Crystal record: Ta3NbNi4Si4 (Pm)

This crystal was derived from NbNiSi (Pnma) by replacing 75% of the Nb by Ta in an ordered pattern.

We optimised the atoms and lattice with plane-wave r2SCAN, keeping the symmetry. For comparison we relaxed it with the machine-learned potential SevenNet-l3i5.

Computing times, on virtual CPUs of a shared AMD EPYC server
Method | k-points | One run
r2SCAN | 5×8×4 | 2.1 min on 1 CPU
r2SCAN (second run) | 5×8×4 | 86 s on 1 CPU
SevenNet-l3i5 | n/a | under 1 s on 1 CPU
One run is the wall time to compute the 12-atom cell from scratch, at fixed geometry with those k-points, plus any analysis of its bands, orbitals and charges, which differs between methods.

The properties listed below are for a state with no moment on Ni. The density of states is a broadened average over interpolated bands, and can be 20% or more from the value at the Fermi level itself.

data_Ta3NbNi4Si4
_symmetry_space_group_name_H-M 'Pm'
_symmetry_Int_Tables_number 6
_cell_length_a 6.189
_cell_length_b 3.669
_cell_length_c 7.019
_cell_angle_alpha 90
_cell_angle_beta 90.07
_cell_angle_gamma 90
loop_
_atom_site_label
_atom_site_fract_x
_atom_site_fract_y
_atom_site_fract_z
Si1 0.7826 0 0.3852
Si2 0.2171 0.5 0.6153
Si3 0.7183 0.5 0.8848
Si4 0.2818 0 0.1148
Ni1 0.6542 0 0.0702
Ni2 0.3465 0.5 0.9312
Ni3 0.8431 0.5 0.5684
Ni4 0.1564 0 0.4294
Ta1 0.5169 0 0.6766
Ta2 0.4829 0.5 0.3236
Ta3 0.9834 0.5 0.1773
Nb1 0.0168 0 0.8233

Property | r2SCAN | SevenNet-l3i5
Formation energy (eV/atom) | −0.724 | −0.714
Volume per atom (Å³) | 13.28 | 13.56
Bulk modulus (GPa) | 234 | 210
Density of states within 0.4 eV of E_F (states/eV per atom) | 0.55 | n/a
Shear modulus (GPa) | 107 | 77
Debye temperature from elasticity (K) | 453 | 389

It has no band gap in r2SCAN, and the states at the Fermi level are mainly Ni d and Ta d.

At 0 K, PBEsol in a DFT program finds no imaginary vibration at the zone centre.